Computed properties of TaNb3N4 (Fmm2)

TaNb3N4 was derived from NbN (P-6m2) by replacing 25% of the Nb by Ta in an ordered pattern.

Method
The geometry is from PBEsol (Quantum ESPRESSO, 50 Ry cutoff) under symmetry constraints. Values from the machine-learned potential MACE-MPA-0 follow a separate relaxation.

Computing times, on virtual CPUs of a shared server
Method | k-points | One run
PBEsol (Quantum ESPRESSO) | 10×10×10 | 3.2 min on 8 CPUs
r2SCAN+rVV10 (VASP) | 10×10×10 | not given
MACE-MPA-0 | n/a | under 1 s on 1 CPU
One run is the wall time to compute the 8-atom cell from scratch, at fixed geometry with those k-points, plus any analysis of its bands, orbitals and charges, which differs between methods.

The density of states is a broadened average over interpolated bands, and can be 20% or more from the value at the Fermi level itself.

Structure
data_TaNb3N4
_symmetry_space_group_name_H-M 'Fmm2'
_symmetry_Int_Tables_number 42
_cell_length_a 5.719
_cell_length_b 5.863
_cell_length_c 10.152
_cell_angle_alpha 90
_cell_angle_beta 90
_cell_angle_gamma 90
loop_
_atom_site_label
_atom_site_fract_x
_atom_site_fract_y
_atom_site_fract_z
N1 0.25 0.25 0.1657
N2 0.2489 0 0.4177
Ta1 0 0 0.5833
Nb1 0 0.2506 0.3336
Nb2 0 0 0.0829

Stability
At 0 K, MACE-MPA-0 finds no imaginary vibration in a supercell of 64 atoms.

Properties
Property | Method and value
Formation energy (eV/atom) | PBEsol gives −1.370, MACE-MPA-0 gives −1.088
Bulk modulus (GPa) | MACE-MPA-0 gives 408
Density of states within 0.4 eV of E_F (states/eV per atom) | PBEsol gives 0.11